Relaxed structures: Ga3Al3As5Sb

In Ga3Al3As5Sb, every As atom was replaced by N or P. Each began in the structure of Ga3Al3As5Sb, and the atoms and the lattice relaxed within its symmetry.

Ga3Al3P5Sb (P3m1), held on the lattice of Ga3Al3As5Sb, relaxed in PBE (Quantum ESPRESSO):
{"group": "P3m1", "cell": {"a": 4.106, "c": 20.316}, "sites": [["Al", "1a", 0, 0, 0.8414], ["Al", "1c", "2/3", "1/3", 0.325], ["Al", "1c", "2/3", "1/3", 0.6814], ["Ga", "1a", 0, 0, 0.1642], ["Ga", "1a", 0, 0, 0.4861], ["Ga", "1c", "2/3", "1/3", 0.0027], ["P", "1a", 0, 0, 0.2867], ["P", "1a", 0, 0, 0.9626], ["P", "1c", "2/3", "1/3", 0.1247], ["P", "1c", "2/3", "1/3", 0.447], ["P", "1c", "2/3", "1/3", 0.8023], ["Sb", "1a", 0, 0, 0.624]]}
